Relaxed structures: Ca6Al2O

In Ca6Al2O, every O atom was replaced by C or N. Each began in the structure of Ca6Al2O, and the atoms and the lattice relaxed within its symmetry.

Ca6Al2O (C2/m), relaxed in r2SCAN (GPAW):
{"group": "C2/m", "cell": {"a": 11.808, "b": 7.167, "c": 7.212, "beta": 127.54}, "sites": [["Al", "4i", 0.2498, 0, 0.7462], ["Ca", "4i", 0.2484, 0, 0.2863], ["Ca", "8j", 0.0216, 0.2399, 0.7828], ["O", "2a", 0, 0, 0]]}

Ca6Al2N (C2/m), relaxed in r2SCAN (GPAW):
{"group": "C2/m", "cell": {"a": 12.013, "b": 7.199, "c": 7.23, "beta": 127.0}, "sites": [["Al", "4i", 0.2499, 0, 0.7522], ["Ca", "4i", 0.2445, 0, 0.2149], ["Ca", "8j", 0.0161, 0.2353, 0.2505], ["N", "2a", 0, 0, 0]]}

Ca6Al2C (C2/m), held on the lattice of Ca6Al2O, relaxed in PBEsol (our DFT code):
{"group": "C2/m", "cell": {"a": 11.678, "b": 7.071, "c": 7.122, "beta": 127.47}, "sites": [["Al", "4i", 0.2499, 0.5, 0.2561], ["C", "2a", 0, 0, 0], ["Ca", "4i", 0.2496, 0.5, 0.7132], ["Ca", "8j", 0.0202, 0.2371, 0.7841]]}

Ca6Al2C (C2/m), held on the lattice of Ca6Al2O, relaxed in r2SCAN (GPAW):
{"group": "C2/m", "cell": {"a": 11.807, "b": 7.167, "c": 7.214, "beta": 127.55}, "sites": [["Al", "4i", 0.2499, 0.5, 0.2557], ["C", "2a", 0, 0, 0], ["Ca", "4i", 0.2493, 0.5, 0.7125], ["Ca", "8j", 0.0203, 0.2365, 0.7848]]}
